Relaxed structures: PdCuGaO4

One point defect at a time was put into PdCuGaO4: Cu vacancy; Pd vacancy; Cu-on-Pd antisite. The perfect cell has 28 atoms. Its lattice was held, and the atoms relaxed.

A neutral Cu vacancy in PdCuGaO4 (Imma), 28-atom cell, spin-polarized, relaxed in r2SCAN:
27
Lattice="-5.897 0 0 0 -6.0553 0 0 0 8.4538" pbc="T T T"
O -4.548 -1.514 0.083
O -1.349 -1.514 0.083
O 0 -2.845 2.011
O 0 -0.183 2.011
Ga -4.383 -1.514 2.097
Ga -1.514 -1.514 2.097
O -2.949 -2.828 2.263
O -2.949 -0.2 2.263
Cu 0 -4.541 3.066
Pd -2.949 -3.02 4.237
O -4.311 -1.514 4.168
O -1.586 -1.514 4.168
Pd -2.949 -0.008 4.237
O -4.312 -4.541 4.337
O -1.585 -4.541 4.337
Cu 0 -1.514 5.357
O -2.949 -5.864 6.284
O -2.949 -3.219 6.284
O 0 -5.882 6.403
Ga -4.415 -4.541 6.36
Ga -1.482 -4.541 6.36
O 0 -3.2 6.403
Cu -2.949 -1.514 7.313
O -4.595 -4.541 8.312
O -1.302 -4.541 8.312
Pd 0 -6.046 8.433
Pd 0 -3.037 8.433

A neutral Cu vacancy in PdCuGaO4 (Imma), 28-atom cell, spin-polarized, relaxed in PBEsol:
27
Lattice="-5.8887 0 0 0 -6.0364 0 0 0 8.4378" pbc="T T T"
O -4.542 -1.509 0.084
O -1.347 -1.509 0.084
O 0 -2.847 2.007
O 0 -0.172 2.007
Ga -4.376 -1.509 2.096
Ga -1.512 -1.509 2.096
O -2.944 -2.83 2.26
O -2.944 -0.188 2.26
Cu 0 -4.527 3.073
Pd -2.944 -3.011 4.228
O -4.305 -1.509 4.168
O -1.583 -1.509 4.168
Pd -2.944 -0.007 4.228
O -4.306 -4.527 4.312
O -1.582 -4.527 4.312
Cu 0 -1.509 5.338
O -2.944 -5.863 6.257
Ga -4.412 -4.527 6.346
Ga -1.477 -4.527 6.346
O -2.944 -3.191 6.257
O 0 -5.878 6.395
O 0 -3.176 6.395
Cu -2.944 -1.509 7.316
O -4.59 -4.527 8.301
O -1.299 -4.527 8.301
Pd 0 -6.029 8.418
Pd 0 -3.026 8.418

A neutral Pd vacancy in PdCuGaO4 (Imma), 28-atom cell, spin-polarized, relaxed in r2SCAN:
{"group": "P2/m", "cell": {"a": 6.055, "b": 5.897, "c": 8.454, "beta": 90.0}, "sites": [["Cu", "2m", 0.2545, 0, 0.657], ["Cu", "2n", 0.2292, 0.5, 0.8862], ["Ga", "4o", 0.2643, 0.2482, 0.2422], ["O", "2m", 0.0286, 0, 0.2409], ["O", "2m", 0.458, 0, 0.2744], ["O", "2n", 0.0394, 0.5, 0.2654], ["O", "2n", 0.4826, 0.5, 0.2611], ["O", "4o", 0.2325, 0.2428, 0.0161], ["O", "4o", 0.2482, 0.2742, 0.4952], ["Pd", "1a", 0, 0, 0], ["Pd", "1f", 0, 0.5, 0.5], ["Pd", "1h", 0.5, 0.5, 0.5]]}

A neutral Pd vacancy in PdCuGaO4 (Imma), 28-atom cell, spin-polarized, relaxed in PBEsol:
{"group": "P2/m", "cell": {"a": 6.036, "b": 5.889, "c": 8.438, "beta": 90.0}, "sites": [["Cu", "2m", 0.2524, 0, 0.6482], ["Cu", "2n", 0.2327, 0.5, 0.8803], ["Ga", "4o", 0.2645, 0.2473, 0.2408], ["O", "2m", 0.0274, 0, 0.2402], ["O", "2m", 0.4617, 0, 0.2717], ["O", "2n", 0.0376, 0.5, 0.2648], ["O", "2n", 0.4847, 0.5, 0.2607], ["O", "4o", 0.231, 0.2423, 0.0133], ["O", "4o", 0.2482, 0.2738, 0.4939], ["Pd", "1a", 0, 0, 0], ["Pd", "1f", 0, 0.5, 0.5], ["Pd", "1h", 0.5, 0.5, 0.5]]}

A neutral Cu-on-Pd antisite in PdCuGaO4 (Imma), 28-atom cell, spin-polarized, relaxed in r2SCAN:
{"group": "P2/m", "cell": {"a": 6.055, "b": 5.897, "c": 8.454, "beta": 90.0}, "sites": [["Cu", "1d", 0.5, 0, 0], ["Cu", "2m", 0.2534, 0, 0.6339], ["Cu", "2n", 0.2434, 0.5, 0.8759], ["Ga", "4o", 0.2556, 0.2482, 0.2463], ["O", "2m", 0.0302, 0, 0.2403], ["O", "2m", 0.4703, 0, 0.241], ["O", "2n", 0.0334, 0.5, 0.2612], ["O", "2n", 0.4748, 0.5, 0.2601], ["O", "4o", 0.2481, 0.2321, 0.0124], ["O", "4o", 0.25, 0.2687, 0.4883], ["Pd", "1a", 0, 0, 0], ["Pd", "1f", 0, 0.5, 0.5], ["Pd", "1h", 0.5, 0.5, 0.5]]}

A neutral Cu-on-Pd antisite in PdCuGaO4 (Imma), 28-atom cell, spin-polarized, relaxed in PBEsol (doubtful):
{"group": "P2/m", "cell": {"a": 6.036, "b": 5.889, "c": 8.438, "beta": 90.0}, "sites": [["Cu", "1d", 0.5, 0, 0], ["Cu", "2m", 0.254, 0, 0.6362], ["Cu", "2n", 0.2446, 0.5, 0.8753], ["Ga", "4o", 0.2551, 0.2493, 0.2456], ["O", "2m", 0.0303, 0, 0.24], ["O", "2m", 0.4752, 0, 0.2341], ["O", "2n", 0.0317, 0.5, 0.2612], ["O", "2n", 0.4769, 0.5, 0.2603], ["O", "4o", 0.2472, 0.2329, 0.0102], ["O", "4o", 0.2508, 0.2675, 0.4889], ["Pd", "1a", 0, 0, 0], ["Pd", "1f", 0, 0.5, 0.5], ["Pd", "1h", 0.5, 0.5, 0.5]]}
